Relaxed structures: K2Li4BiSb

A uniaxial stress strained K2Li4BiSb along [001]. Positive strain is tensile. Indices refer to the conventional cell of the ordered crystal (Pmm2). The atoms and the rest of the lattice relaxed, so that the only stress is the imposed one.

K2Li4BiSb (Pmm2), -0.75% uniaxial strain along [001], relaxed in HSE06:
{"group": "Pmm2", "cell": {"a": 4.802, "b": 7.17, "c": 6.55}, "sites": [["Bi", "1c", 0.5, 0, 0.4217], ["K", "1a", 0, 0, 0.9862], ["K", "1d", 0.5, 0.5, 0.2043], ["Li", "2g", 0, 0.1995, 0.5004], ["Li", "2h", 0.5, 0.3067, 0.7003], ["Sb", "1b", 0, 0.5, 0.77]]}

K2Li4BiSb (Pmm2), -0.75% uniaxial strain along [001], relaxed in PBEsol:
{"group": "Pmm2", "cell": {"a": 4.788, "b": 7.089, "c": 6.476}, "sites": [["Bi", "1c", 0.5, 0, 0.4163], ["K", "1a", 0, 0, 0.9841], ["K", "1d", 0.5, 0.5, 0.2062], ["Li", "2g", 0, 0.2024, 0.4961], ["Li", "2h", 0.5, 0.3042, 0.7049], ["Sb", "1b", 0, 0.5, 0.7751]]}

K2Li4BiSb (Pmm2), -0.75% uniaxial strain along [001], relaxed in r2SCAN:
{"group": "Pmm2", "cell": {"a": 4.819, "b": 7.177, "c": 6.533}, "sites": [["Bi", "1c", 0.5, 0, 0.42], ["K", "1a", 0, 0, 0.9857], ["K", "1d", 0.5, 0.5, 0.2052], ["Li", "2g", 0, 0.2003, 0.4988], ["Li", "2h", 0.5, 0.3058, 0.7018], ["Sb", "1b", 0, 0.5, 0.7716]]}

K2Li4BiSb (Pmm2), -1.5% uniaxial strain along [001], relaxed in HSE06:
{"group": "Pmm2", "cell": {"a": 4.8, "b": 7.202, "c": 6.501}, "sites": [["Bi", "1c", 0.5, 0, 0.4229], ["K", "1a", 0, 0, 0.9847], ["K", "1d", 0.5, 0.5, 0.2061], ["Li", "2g", 0, 0.1992, 0.4995], ["Li", "2h", 0.5, 0.3071, 0.7011], ["Sb", "1b", 0, 0.5, 0.7687]]}

K2Li4BiSb (Pmm2), -1.5% uniaxial strain along [001], relaxed in PBEsol:
{"group": "Pmm2", "cell": {"a": 4.787, "b": 7.12, "c": 6.427}, "sites": [["Bi", "1c", 0.5, 0, 0.4173], ["K", "1a", 0, 0, 0.9824], ["K", "1d", 0.5, 0.5, 0.2081], ["Li", "2g", 0, 0.2021, 0.495], ["Li", "2h", 0.5, 0.3045, 0.7059], ["Sb", "1b", 0, 0.5, 0.774]]}

K2Li4BiSb (Pmm2), -1.5% uniaxial strain along [001], relaxed in r2SCAN:
{"group": "Pmm2", "cell": {"a": 4.818, "b": 7.209, "c": 6.483}, "sites": [["Bi", "1c", 0.5, 0, 0.4211], ["K", "1a", 0, 0, 0.9841], ["K", "1d", 0.5, 0.5, 0.207], ["Li", "2g", 0, 0.2, 0.4979], ["Li", "2h", 0.5, 0.3061, 0.7027], ["Sb", "1b", 0, 0.5, 0.7704]]}

K2Li4BiSb (Pmm2), -2.25% uniaxial strain along [001], relaxed in HSE06:
{"group": "Pmm2", "cell": {"a": 4.798, "b": 7.234, "c": 6.451}, "sites": [["Bi", "1c", 0.5, 0, 0.4241], ["K", "1a", 0, 0, 0.9832], ["K", "1d", 0.5, 0.5, 0.2079], ["Li", "2g", 0, 0.1989, 0.4986], ["Li", "2h", 0.5, 0.3074, 0.702], ["Sb", "1b", 0, 0.5, 0.7673]]}

K2Li4BiSb (Pmm2), -2.25% uniaxial strain along [001], relaxed in PBEsol:
{"group": "Pmm2", "cell": {"a": 4.786, "b": 7.15, "c": 6.378}, "sites": [["Bi", "1c", 0.5, 0, 0.4183], ["K", "1a", 0, 0, 0.9808], ["K", "1d", 0.5, 0.5, 0.21], ["Li", "2g", 0, 0.2019, 0.4939], ["Li", "2h", 0.5, 0.3047, 0.707], ["Sb", "1b", 0, 0.5, 0.7729]]}

K2Li4BiSb (Pmm2), -2.25% uniaxial strain along [001], relaxed in r2SCAN:
{"group": "Pmm2", "cell": {"a": 4.816, "b": 7.239, "c": 6.434}, "sites": [["Bi", "1c", 0.5, 0, 0.4222], ["K", "1a", 0, 0, 0.9825], ["K", "1d", 0.5, 0.5, 0.2089], ["Li", "2g", 0, 0.1997, 0.4969], ["Li", "2h", 0.5, 0.3064, 0.7037], ["Sb", "1b", 0, 0.5, 0.7691]]}

K2Li4BiSb (Pmm2), -2.25% uniaxial strain along [001], other dimensions held, relaxed in HSE06:
{"group": "Pmm2", "cell": {"a": 4.803, "b": 7.137, "c": 6.451}, "sites": [["Bi", "1c", 0.5, 0, 0.4203], ["K", "1a", 0, 0, 0.9832], ["K", "1d", 0.5, 0.5, 0.2077], ["Li", "2g", 0, 0.2004, 0.4975], ["Li", "2h", 0.5, 0.3058, 0.7032], ["Sb", "1b", 0, 0.5, 0.7713]]}

K2Li4BiSb (Pmm2), -2.25% uniaxial strain along [001], other dimensions held, relaxed in PBEsol:
{"group": "Pmm2", "cell": {"a": 4.789, "b": 7.059, "c": 6.378}, "sites": [["Bi", "1c", 0.5, 0, 0.4148], ["K", "1a", 0, 0, 0.9809], ["K", "1d", 0.5, 0.5, 0.2097], ["Li", "2g", 0, 0.2033, 0.493], ["Li", "2h", 0.5, 0.3032, 0.708], ["Sb", "1b", 0, 0.5, 0.7766]]}

K2Li4BiSb (Pmm2), -2.25% uniaxial strain along [001], other dimensions held, relaxed in r2SCAN:
{"group": "Pmm2", "cell": {"a": 4.821, "b": 7.146, "c": 6.434}, "sites": [["Bi", "1c", 0.5, 0, 0.4186], ["K", "1a", 0, 0, 0.9825], ["K", "1d", 0.5, 0.5, 0.2086], ["Li", "2g", 0, 0.2012, 0.4959], ["Li", "2h", 0.5, 0.3048, 0.7047], ["Sb", "1b", 0, 0.5, 0.7729]]}
